Computed properties of Li5LaSi4 (P4/m)

Li5LaSi4 was modelled from La3Si2 (P4/mbm) by replacing 83.3% of the La by Li in an ordered pattern.

Method
PBEsol: plane-wave DFT (VASP), gave the structure
MACE-MPA-0: machine-learned potential, relaxed for itself

Computing times, on virtual CPUs of a shared server
Method | k-points | One run
PBEsol (VASP) | 4×4×7 | 2 min on 1 CPU
r2SCAN+D3(BJ) (VASP) | 4×4×7 | 3 min on 1 CPU
MACE-MPA-0 | n/a | under 1 s on 1 CPU
One run is the wall time to compute the 10-atom cell from scratch, at fixed geometry with those k-points, plus any analysis of its bands, orbitals and charges, which differs between methods.

The cell's proportions changed by 46% as it relaxed. A machine-learned potential finds that this structure, once disturbed, distorts and gains at least 113 meV per atom. The density of states is a broadened average over interpolated bands, and can be 20% or more from the value at the Fermi level itself.

Structure
The crystal is tetragonal, P4/m (No. 83), with a = 7.623 Å, c = 2.915 Å. Its sites are Si 4j (0.386, 0.104, 0); Li 4k (0.205, 0.336, 1/2), 1c (1/2, 1/2, 0); La 1a (0, 0, 0).

Stability
At 0 K, MACE-MPA-0 finds it unstable, with imaginary vibration at the zone centre (down to 85i cm⁻¹).

Properties
Property | PBEsol | MACE-MPA-0
Formation energy (eV/atom) | −0.165 | −0.110
Volume per atom (Å³) | 16.94 | 17.14
Density of states within 0.4 eV of E_F (states/eV per atom) | 0.36 | n/a

It has no band gap in PBEsol, and the states at the Fermi level are mainly La d and Si p. With 5×5×9 k-points in place of 4×4×7, PBEsol gives a density of states within 0.4 eV of E_F of 0.42 states/eV per atom.